Relaxed structures: NbW3Se8

In NbW3Se8, one Se atom in 24 (site 2 of 4) was replaced by S, As or I. All runs used one cell of 36 atoms, in which the atoms and the lattice relaxed.

S substituting for Se (site 2 of 4) in NbW3Se8 (P-6m2), 1 in 24, relaxed in r2SCAN+rVV10:
{"group": "P31m", "cell": {"a": 5.773, "c": 26.094}, "sites": [["Nb", "3c", 0, "2/3", 0.4998], ["S", "1a", 0, 0, 0.0587], ["Se", "1a", 0, 0, 0.4344], ["Se", "1a", 0, 0, 0.5653], ["Se", "1a", 0, 0, 0.9365], ["Se", "2b", "1/3", "2/3", 0.0645], ["Se", "2b", "1/3", "2/3", 0.4344], ["Se", "2b", "1/3", "2/3", 0.5653], ["Se", "2b", "1/3", "2/3", 0.9384], ["Se", "3c", 0, 0.6665, 0.3125], ["Se", "3c", 0, 0.6665, 0.8139], ["Se", "3c", 0, 0.6667, 0.6872], ["Se", "3c", 0, 0.6672, 0.1858], ["W", "1a", 0, 0, 0.2492], ["W", "1a", 0, 0, 0.7506], ["W", "2b", "1/3", "2/3", 0.2491], ["W", "2b", "1/3", "2/3", 0.7505], ["W", "3c", 0, 0.6719, 0.0013]]}

S substituting for Se (site 2 of 4) in NbW3Se8 (P-6m2), 1 in 24, relaxed in rVV10:
{"group": "P31m", "cell": {"a": 5.859, "c": 26.182}, "sites": [["Nb", "3c", 0, 0.6667, 0.4998], ["S", "1a", 0, 0, 0.0593], ["Se", "1a", 0, 0, 0.4335], ["Se", "1a", 0, 0, 0.5661], ["Se", "1a", 0, 0, 0.9355], ["Se", "2b", "1/3", "2/3", 0.0655], ["Se", "2b", "1/3", "2/3", 0.4335], ["Se", "2b", "1/3", "2/3", 0.5661], ["Se", "2b", "1/3", "2/3", 0.9375], ["Se", "3c", 0, 0.6665, 0.3132], ["Se", "3c", 0, 0.6665, 0.8151], ["Se", "3c", 0, 0.6667, 0.6864], ["Se", "3c", 0, 0.6673, 0.1846], ["W", "1a", 0, 0, 0.249], ["W", "1a", 0, 0, 0.7508], ["W", "2b", "1/3", "2/3", 0.2489], ["W", "2b", "1/3", "2/3", 0.7507], ["W", "3c", 0, 0.6721, 0.0013]]}

As substituting for Se (site 2 of 4) in NbW3Se8 (P-6m2), 1 in 24, relaxed in r2SCAN+rVV10:
{"group": "P31m", "cell": {"a": 5.793, "c": 25.944}, "sites": [["As", "1a", 0, 0, 0.0652], ["Nb", "3c", 0, 0.6667, 0.4995], ["Se", "1a", 0, 0, 0.4338], ["Se", "1a", 0, 0, 0.5652], ["Se", "1a", 0, 0, 0.9378], ["Se", "2b", "1/3", "2/3", 0.0645], ["Se", "2b", "1/3", "2/3", 0.4338], ["Se", "2b", "1/3", "2/3", 0.5652], ["Se", "2b", "1/3", "2/3", 0.938], ["Se", "3c", 0, 0.6664, 0.3114], ["Se", "3c", 0, 0.6666, 0.8148], ["Se", "3c", 0, 0.6667, 0.6877], ["Se", "3c", 0, 0.6676, 0.1843], ["W", "1a", 0, 0, 0.2479], ["W", "1a", 0, 0, 0.7513], ["W", "2b", "1/3", "2/3", 0.2477], ["W", "2b", "1/3", "2/3", 0.7513], ["W", "3c", 0, 0.6689, 0.0015]]}

As substituting for Se (site 2 of 4) in NbW3Se8 (P-6m2), 1 in 24, relaxed in rVV10:
{"group": "P31m", "cell": {"a": 5.878, "c": 26.096}, "sites": [["As", "1a", 0, 0, 0.066], ["Nb", "3c", 0, 0.6667, 0.4996], ["Se", "1a", 0, 0, 0.4332], ["Se", "1a", 0, 0, 0.566], ["Se", "1a", 0, 0, 0.9364], ["Se", "2b", "1/3", "2/3", 0.0649], ["Se", "2b", "1/3", "2/3", 0.4332], ["Se", "2b", "1/3", "2/3", 0.566], ["Se", "2b", "1/3", "2/3", 0.9367], ["Se", "3c", 0, 0.6664, 0.3127], ["Se", "3c", 0, 0.6666, 0.8155], ["Se", "3c", 0, 0.6667, 0.6867], ["Se", "3c", 0, 0.6676, 0.1839], ["W", "1a", 0, 0, 0.2484], ["W", "1a", 0, 0, 0.7512], ["W", "2b", "1/3", "2/3", 0.2482], ["W", "2b", "1/3", "2/3", 0.7511], ["W", "3c", 0, 0.6694, 0.0011]]}

I substituting for Se (site 2 of 4) in NbW3Se8 (P-6m2), 1 in 24, relaxed in r2SCAN+rVV10:
{"group": "P31m", "cell": {"a": 5.796, "c": 26.228}, "sites": [["I", "1a", 0, 0, 0.0696], ["Nb", "3c", 0, 0.6667, 0.5004], ["Se", "1a", 0, 0, 0.4355], ["Se", "1a", 0, 0, 0.5652], ["Se", "1a", 0, 0, 0.938], ["Se", "2b", "1/3", "2/3", 0.0618], ["Se", "2b", "1/3", "2/3", 0.4355], ["Se", "2b", "1/3", "2/3", 0.5652], ["Se", "2b", "1/3", "2/3", 0.932], ["Se", "3c", 0, 0.6657, 0.1896], ["Se", "3c", 0, 0.6665, 0.6859], ["Se", "3c", 0, 0.6668, 0.3154], ["Se", "3c", 0, 0.6671, 0.8116], ["W", "1a", 0, 0, 0.2523], ["W", "1a", 0, 0, 0.7488], ["W", "2b", "1/3", "2/3", 0.2525], ["W", "2b", "1/3", "2/3", 0.7489], ["W", "3c", 0, 0.6457, 0.9968]]}

I substituting for Se (site 2 of 4) in NbW3Se8 (P-6m2), 1 in 24, relaxed in rVV10:
{"group": "P31m", "cell": {"a": 5.882, "c": 26.356}, "sites": [["I", "1a", 0, 0, 0.0703], ["Nb", "3c", 0, 0.6667, 0.5005], ["Se", "1a", 0, 0, 0.4348], ["Se", "1a", 0, 0, 0.5661], ["Se", "1a", 0, 0, 0.9373], ["Se", "2b", "1/3", "2/3", 0.0627], ["Se", "2b", "1/3", "2/3", 0.4348], ["Se", "2b", "1/3", "2/3", 0.5661], ["Se", "2b", "1/3", "2/3", 0.9307], ["Se", "3c", 0, 0.6656, 0.1886], ["Se", "3c", 0, 0.6665, 0.6851], ["Se", "3c", 0, 0.6668, 0.3162], ["Se", "3c", 0, 0.6672, 0.8127], ["W", "1a", 0, 0, 0.2521], ["W", "1a", 0, 0, 0.7489], ["W", "2b", "1/3", "2/3", 0.2523], ["W", "2b", "1/3", "2/3", 0.749], ["W", "3c", 0, 0.6442, 0.9967]]}
